Computed properties of Sn3PbS3Se (Cm)

This crystal was modelled from Pb4S3Se (C2/m; itself made from PbS by substitution) by replacing 75% of the Pb by Sn in an ordered pattern.

The geometry is from PBEsol (our DFT code, 420 eV cutoff) under symmetry constraints. Values from the hybrid HSE06 (our DFT code), the machine-learned potential PET-OMat-S and r2SCAN (our DFT code) follow a separate relaxation.

Computing times, on virtual CPUs of a shared AMD EPYC server
Method | k-points | One run
PBEsol (our DFT code) | 6×6×4 | 56 s on 1 CPU
r2SCAN (our DFT code) | 6×6×4 | 54 s on 1 CPU
HSE06 (our DFT code) | 4×4×2 | 1.9 min on 1 CPU
HSE06 (VASP) | 4×4×2 | not given
PET-OMat-S | n/a | under 1 s on 1 CPU
One run is the wall time to compute the 8-atom cell from scratch, at fixed geometry with those k-points, plus any analysis of its bands, orbitals and charges, which differs between methods. Semilocal runs correct the energies, forces and stresses of HSE06 (our DFT code) for a coarse k-mesh, and a single run's time leaves them out.

Spin-orbit coupling is left out of the properties listed below, though the crystal holds Pb. The formation energy's elemental references include the S8 molecule. The HSE06 k-mesh is coarse, which can put its gap about 0.1 eV off.

data_Sn3PbS3Se
_symmetry_space_group_name_H-M 'Cm'
_symmetry_Int_Tables_number 8
_cell_length_a 13.677
_cell_length_b 4.122
_cell_length_c 7.143
_cell_angle_alpha 90
_cell_angle_beta 99.94
_cell_angle_gamma 90
loop_
_atom_site_label
_atom_site_fract_x
_atom_site_fract_y
_atom_site_fract_z
S1 0.2541 0 0.7551
S2 0.7478 0 0.2388
S3 0.494 0 0.4995
Se1 0.9991 0 0.9922
Pb1 0.1258 0 0.3848
Sn1 0.8738 0 0.6221
Sn2 0.6321 0 0.8752
Sn3 0.3734 0 0.1324

Pb has 5 S at 2.91 to 2.95 and 1 Se at 3.03 Å.

The polar vibrations of monochalcogenides of Ge, Sn or Pb are sensitive to the pseudopotential, the basis and, with a narrow gap or none, the k-mesh. Under one functional, two programs can differ on them by tens of cm⁻¹, and even on whether the cell is stable, so a difference between methods needn't come from the functional. At 0 K, PBEsol finds no imaginary vibration at the zone centre.

Property | PBEsol | HSE06 | PET-OMat-S | r2SCAN
Band gap (eV) | n/a | 0.39 | n/a | 0.24
Formation energy (eV/atom) | −0.484 | −0.411 | −0.456 | −0.481
Volume per atom (Å³) | 24.79 | 26.58 | 26.45 | 26.42
Bulk modulus (GPa) | 55 | n/a | 34 | 34
Harmonic-mean electron mass (m_e) | n/a | 0.186 | n/a | n/a
Harmonic-mean hole mass (m_e) | n/a | 0.14 | n/a | n/a